Relaxed structures: SnGe2SeTe2

Films of SnGe2SeTe2 with (11-20) faces were cut to different thicknesses. Each has the bulk's composition, and bare surfaces. The in-plane lattice was held at the bulk's, and all atoms relaxed.

The (11-20) surface of SnGe2SeTe2 (P3m1), 8.4 Å film, relaxed in PBE (VASP):
24
Lattice="10.9339 0 0 0 7.343 0 0 0 19.3314" pbc="T T F"
Te 1.545 1.3 6.421
Te 5.174 3.769 6.367
Sn 7.432 1.115 6.605
Se 9.055 6.241 6.616
Ge 10.855 3.533 6.788
Ge 3.551 5.987 6.753
Ge 3.51 2.405 8.17
Sn 7.327 4.842 8.33
Ge 10.848 7.281 8.272
Se 9.047 2.527 8.433
Te 5.206 0.089 8.498
Te 1.608 4.967 8.562
Te 1.608 1.296 10.769
Te 5.206 3.761 10.833
Se 9.047 6.199 10.899
Sn 7.327 1.171 11.001
Ge 10.848 3.609 11.059
Ge 3.51 6.077 11.161
Ge 10.855 7.205 12.543
Ge 3.551 2.316 12.578
Se 9.055 2.57 12.715
Sn 7.432 4.787 12.727
Te 1.545 4.972 12.91
Te 5.174 0.098 12.965
